Crystal record: CdAuSb (P63mc)

CdAuSb was modelled from MgAuSb (P63mc) by replacing Mg by Cd.

We optimised the atoms and lattice with plane-wave PBEsol in VASP, keeping the symmetry. We then ran the hybrid HSE06 (VASP) on the result. For comparison we relaxed it with the machine-learned potential MACE-MPA-0 and r2SCAN (VASP).

Computing times, on virtual CPUs of a shared Intel Xeon server
Method | k-points | One run
PBEsol (VASP) | 9×9×5 | 66 s on 1 CPU
r2SCAN (VASP) | 9×9×5 | 3.5 min on 2 CPUs
OFR2 (VASP) | 9×9×5 | 2.7 min on 1 CPU
HSE06 (VASP) | 8×8×4 | 9.3 min on 16 CPUs
HSE03 (VASP) | 8×8×4 | 8.6 min on 16 CPUs
MACE-MPA-0 | n/a | under 1 s on 1 CPU
One run is the wall time to compute the 6-atom cell from scratch, at fixed geometry with those k-points, plus any analysis of its bands, orbitals and charges, which differs between methods. HSE06 (VASP) takes its exact exchange from every second k-point along each axis. HSE03 (VASP) takes its exact exchange from every second k-point along each axis.

PBEsol: This metal's shear constants change too much with the k-mesh or smearing to give. HSE06 tends to make a metal's bands too wide and its moments too large, so a GGA is often nearer to measurement. The density of states is a broadened average over interpolated bands, and can be 20% or more from the value at the Fermi level itself.

data_CdAuSb
_symmetry_space_group_name_H-M 'P63mc'
_symmetry_Int_Tables_number 186
_cell_length_a 4.472
_cell_length_b 4.472
_cell_length_c 8.001
_cell_angle_alpha 90
_cell_angle_beta 90
_cell_angle_gamma 120
loop_
_atom_site_label
_atom_site_fract_x
_atom_site_fract_y
_atom_site_fract_z
Cd1 0 0 0.4859
Sb1 0.6667 0.3333 0.2712
Au1 0.3333 0.6667 0.1266

Property | Method and value
Formation energy (eV/atom) | PBEsol gives −0.055, MACE-MPA-0 gives −0.074, r2SCAN gives −0.075
Volume per atom (Å³) | PBEsol gives 23.10, MACE-MPA-0 gives 24.48, r2SCAN gives 23.73
Bulk modulus (GPa) | PBEsol gives 77, MACE-MPA-0 gives 58, r2SCAN gives 73
Density of states at E_F (states/eV per atom) | PBEsol gives 0.36, HSE06 gives 0.28, r2SCAN gives 0.33
Highest phonon at Γ (cm⁻¹) | PBEsol gives 126, MACE-MPA-0 gives 107

It has no band gap in PBEsol. It has none in HSE06 or HSE03 either.

At 0 K, PBEsol finds no imaginary vibration at the zone centre.